Relaxed structures: Mg5ZnO6

One point defect at a time was put into Mg5ZnO6: O vacancy (site 2 of 6); O vacancy (site 5 of 6); Li interstitial. The perfect cell has 36 atoms. Its lattice was held, and the atoms relaxed.

Mg5ZnO6 (Cm), relaxed in PBEsol:
{"group": "Cm", "cell": {"a": 10.38, "b": 3.488, "c": 7.363, "beta": 90.5}, "sites": [["Mg", "2a", 0.1396, 0.5, 0.9705], ["Mg", "2a", 0.1928, 0.5, 0.3604], ["Mg", "2a", 0.306, 0, 0.6392], ["Mg", "2a", 0.3619, 0, 0.03], ["Mg", "2a", 0.4712, 0.5, 0.3068], ["O", "2a", 0.0277, 0.5, 0.1941], ["O", "2a", 0.138, 0, 0.4708], ["O", "2a", 0.1983, 0, 0.8641], ["O", "2a", 0.3057, 0.5, 0.1397], ["O", "2a", 0.3571, 0.5, 0.5256], ["O", "2a", 0.4731, 0, 0.8057], ["Zn", "2a", 0.0287, 0, 0.6931]]}

A neutral O vacancy (site 2 of 6) in Mg5ZnO6 (Cm), 36-atom cell, relaxed in PBEsol:
35
Lattice="-0.1078 0 7.3621 5.1901 5.2327 0.0307 -5.1901 5.2327 -0.0307" pbc="T T T"
Mg -1.452 1.75 0.206
Mg -1.452 8.716 0.206
Mg -1.387 5.233 0.259
O -2.074 3.502 0.979
O 3.125 5.233 1.019
O -2.074 6.963 0.979
O 0.258 1.755 1.43
O 0.28 5.233 1.445
O 0.258 8.71 1.43
Zn -0.318 3.482 2.271
Zn 4.857 5.233 2.262
Zn -0.318 6.983 2.271
Mg -3.214 3.494 2.635
Mg -3.214 6.971 2.635
Mg 1.981 5.233 2.672
O 1.433 3.484 3.504
O -3.767 5.233 3.481
O 1.433 6.981 3.504
O -1.487 3.495 3.882
O 3.683 5.233 3.907
O -1.487 6.97 3.882
Mg 3.105 3.474 4.726
Mg -2.078 5.233 4.71
Mg 3.105 6.991 4.726
Mg -5.03 5.233 5.027
Mg 0.222 3.488 5.109
Mg 0.222 6.977 5.109
O -0.376 1.737 5.924
O -0.38 5.233 5.942
O -0.376 8.728 5.924
O 1.919 3.492 6.352
O 1.919 6.974 6.352
Mg 1.331 1.732 7.143
Mg 1.331 8.733 7.143
Mg 1.344 5.233 7.155

A neutral O vacancy (site 5 of 6) in Mg5ZnO6 (Cm), 36-atom cell, relaxed in PBEsol:
35
Lattice="-0.1078 0 7.3621 5.1901 5.2327 0.0307 -5.1901 5.2327 -0.0307" pbc="T T T"
Mg -1.438 1.758 0.21
Mg -1.451 5.233 0.208
Mg -1.438 8.708 0.21
O -2.079 3.492 0.995
O 3.131 5.233 1.03
O -2.079 6.973 0.995
O 0.257 1.747 1.43
O 0.263 5.233 1.424
O 0.257 8.718 1.43
Zn -0.331 3.493 2.258
Zn 4.853 5.233 2.285
Zn -0.331 6.972 2.258
Mg -3.227 3.486 2.629
Mg -3.227 6.979 2.629
Mg 1.976 5.233 2.687
O 1.434 3.479 3.501
O -3.772 5.233 3.461
O 1.434 6.986 3.501
O -1.489 3.497 3.893
O 3.696 5.233 3.92
O -1.489 6.969 3.893
Mg 3.12 3.486 4.729
Mg -2.12 5.233 4.66
Mg 3.12 6.979 4.729
Mg 0.224 3.492 5.106
Mg -4.978 5.233 5.07
Mg 0.224 6.973 5.106
O -0.369 1.739 5.926
O -0.369 8.726 5.926
O 1.924 3.495 6.349
O -3.259 5.233 6.308
O 1.924 6.97 6.349
Mg 1.33 1.746 7.148
Mg 1.33 8.72 7.148
Mg 1.383 5.233 7.187

A neutral Li interstitial in Mg5ZnO6 (Cm), 36-atom cell, relaxed in PBEsol:
37
Lattice="-0.1078 0 7.3621 5.1901 5.2327 0.0307 -5.1901 5.2327 -0.0307" pbc="T T T"
Mg -1.454 5.261 0.122
Mg -1.454 8.693 0.122
Mg -1.443 1.744 0.186
O -2.055 3.515 0.929
O -2.075 6.977 0.889
O 3.135 5.206 0.96
O 0.301 5.305 1.347
O 0.301 8.649 1.347
O 0.242 1.744 1.464
Zn -0.33 3.641 2.093
Zn 4.86 5.08 2.124
Zn -0.302 6.977 2.225
Mg -3.197 3.477 2.588
Mg 1.993 5.245 2.618
Mg -3.09 6.977 2.55
Li -0.215 1.744 3.402
O -3.758 5.27 3.425
O 1.432 3.451 3.456
O 1.444 6.977 3.492
O -1.427 3.401 3.816
O 3.763 5.321 3.847
O -1.477 6.977 3.837
Mg -2.054 5.215 4.633
Mg 3.136 3.506 4.663
Mg 3.022 6.977 4.773
Mg 0.259 3.543 5.106
Mg -4.931 5.178 5.076
Mg 0.203 6.977 5.064
O -0.361 1.744 5.853
O -0.376 5.242 5.871
O -0.376 8.712 5.871
O 1.932 3.497 6.285
O -3.258 5.224 6.254
O 1.909 6.977 6.35
Mg 1.323 1.744 7.108
Mg 1.35 5.234 7.101
Mg 1.35 8.72 7.101
